Ir2Ni2SiGe3 (Pm)

Ir2Ni2SiGe3 was derived from Co2Ni2SiGe3 (Pm; itself made from NiGe by substitution) by replacing Co by Ir.

How was it computed?
PBEsol: plane-wave DFT (VASP), gave the structure
PET-OMat-S: machine-learned potential, relaxed for itself

Computing times, on virtual CPUs of a shared server
Method | k-points | One run
PBEsol (VASP) | 7×11×6 | 3.7 min on 2 CPUs
r2SCAN (VASP) | 7×11×6 | 5 min on 6 CPUs
PET-OMat-S | n/a | under 1 s on 1 CPU
One run is the wall time to compute the 8-atom cell from scratch, at fixed geometry with those k-points, plus any analysis of its bands, orbitals and charges, which differs between methods.

The density of states is a broadened average over interpolated bands, and can be 20% or more from the value at the Fermi level itself. The properties listed below are for a state with no moment on Ni.

What does the calculation predict?
Method | Formation energy (eV/atom) | Volume per atom (Å³) | Bulk modulus (GPa) | Density of states at E_F (states/eV per atom)
PBEsol | −0.449 | 13.97 | n/a | 0.32
PET-OMat-S | −0.379 | 14.44 | 159 | n/a

It has no band gap in PBEsol, and the states at the Fermi level are mainly Ir d and Ni d.

What is known of its stability?
At 0 K, PET-OMat-S finds no imaginary vibration in a supercell of 16 atoms.

Where are the atoms?
{"space_group": "Pm (No. 6)", "abc_angstrom": [5.419, 3.464, 5.954], "angles": [90, 90.25, 90], "sites": [["Si", "1b", 0.8135, 0.5, 0.4266], ["Ir", "1a", 0.5098, 0, 0.3145], ["Ir", "1a", 0.002, 0, 0.2003], ["Ni", "1b", 0.5008, 0.5, 0.6888], ["Ni", "1b", 0.9899, 0.5, 0.8017], ["Ge", "1a", 0.6864, 0, 0.9056], ["Ge", "1b", 0.3144, 0.5, 0.068], ["Ge", "1a", 0.1832, 0, 0.5946]]}